LuPt4P2 (P42/mnm)

LuPt4P2 was modelled from LuNi4P2 (P42/mnm) by replacing Ni by Pt.

PBEsol: plane-wave DFT (our DFT code), gave the structure
SevenNet-l3i5: machine-learned potential, relaxed for itself
SCAN: meta-GGA DFT (VASP), at the PBEsol geometry

Computing times, on virtual CPUs of a shared Intel Xeon (Granite Rapids) server
Method | k-points | One run
PBEsol (our DFT code) | 5×5×10 | 3.2 min on 1 CPU
SCAN (VASP) | 5×5×10 | not given
SevenNet-l3i5 | n/a | under 1 s on 1 CPU
One run is the wall time to compute the 14-atom cell from scratch, at fixed geometry with those k-points, plus any analysis of its bands, orbitals and charges, which differs between methods.

The density of states is a broadened average over interpolated bands, and can be 20% or more from the value at the Fermi level itself. The formation energy's elemental references include orthorhombic P.

{"space_group": "P42/mnm (No. 136)", "abc_angstrom": [7.879, 7.879, 3.56], "angles": [90, 90, 90], "sites": [["P", "4g", 0.2312, 0.7688, 0], ["Pt", "8i", 0.0545, 0.3007, 0], ["Lu", "2b", 0, 0, 0.5]]}

Property | Method and value
Formation energy (eV/atom) | PBEsol gives −0.793, SevenNet-l3i5 gives −0.761
Volume per atom (Å³) | PBEsol gives 15.79, SevenNet-l3i5 gives 16.57
Bulk modulus (GPa) | PBEsol gives 198
Density of states within 0.4 eV of E_F (states/eV per atom) | PBEsol gives 0.33, SCAN gives 0.29
Shear modulus (GPa) | PBEsol gives 49
Debye temperature from elasticity (K) | PBEsol gives 241
Highest phonon at Γ (cm⁻¹) | PBEsol gives 397, SevenNet-l3i5 gives 370

It has no band gap in PBEsol.

At 0 K, PBEsol finds no imaginary vibration at the zone centre, though SevenNet-l3i5 finds it unstable, with imaginary vibration at the zone centre (down to 55i cm⁻¹).